Monoclinic Mg6S2SeTe3 from first principles

Mg6S2SeTe3 was built from Cd6S2SeTe3 (Cm; itself made from CdS by substitution) by replacing Cd by Mg.

Method
LDA: plane-wave DFT (VASP), gave the structure
SevenNet-0: machine-learned potential, relaxed for itself
BLYP: plane-wave DFT (Quantum ESPRESSO), at the LDA geometry

Computing times, on virtual CPUs of a shared server
Method | k-points | One run
LDA (VASP) | 6×6×3 | not given
BLYP (Quantum ESPRESSO) | 6×6×3 | 3.1 min on 6 CPUs
SevenNet-0 | n/a | under 1 s on 1 CPU
One run is the wall time to compute the 12-atom cell from scratch, at fixed geometry with those k-points, plus any analysis of its bands, orbitals and charges, which differs between methods.

Spin-orbit coupling is left out of the properties listed below, though the crystal holds Te. The formation energy's elemental references include the S8 molecule.

Structure
data_Mg6S2SeTe3
_symmetry_space_group_name_H-M 'Cm'
_symmetry_Int_Tables_number 8
_cell_length_a 15.738
_cell_length_b 4.29
_cell_length_c 10.039
_cell_angle_alpha 90
_cell_angle_beta 104.83
_cell_angle_gamma 90
loop_
_atom_site_label
_atom_site_fract_x
_atom_site_fract_y
_atom_site_fract_z
S1 0.1846 0 0.4853
S2 0.2403 0 0.0941
Se1 0.8428 0 0.8246
Mg1 0.0607 0 0.5876
Mg2 0.4352 0 0.8758
Mg3 0.3809 0 0.2638
Mg4 0.7581 0 0.5694
Mg5 0.7285 0 0.9677
Mg6 0.1329 0 0.2333
Te1 0.576 0 0.7598
Te2 0.5233 0 0.1525
Te3 0.8905 0 0.4321

Properties
Band gap (eV): LDA gives 2.00, BLYP gives 2.30
Formation energy (eV/atom): LDA gives −1.108, SevenNet-0 gives −1.102
Volume per atom (Å³): LDA gives 27.30, SevenNet-0 gives 28.89
Bulk modulus (GPa): SevenNet-0 gives 40
Harmonic-mean electron mass (m_e): LDA gives 0.202
Harmonic-mean hole mass (m_e): LDA gives 0.77

In LDA the gap is nearly direct; the valence edge is mainly Te p; the conduction edge is mainly Mg s, Te s and S s.

Stability
At 0 K, SevenNet-0 finds no imaginary vibration in a supercell of 24 atoms.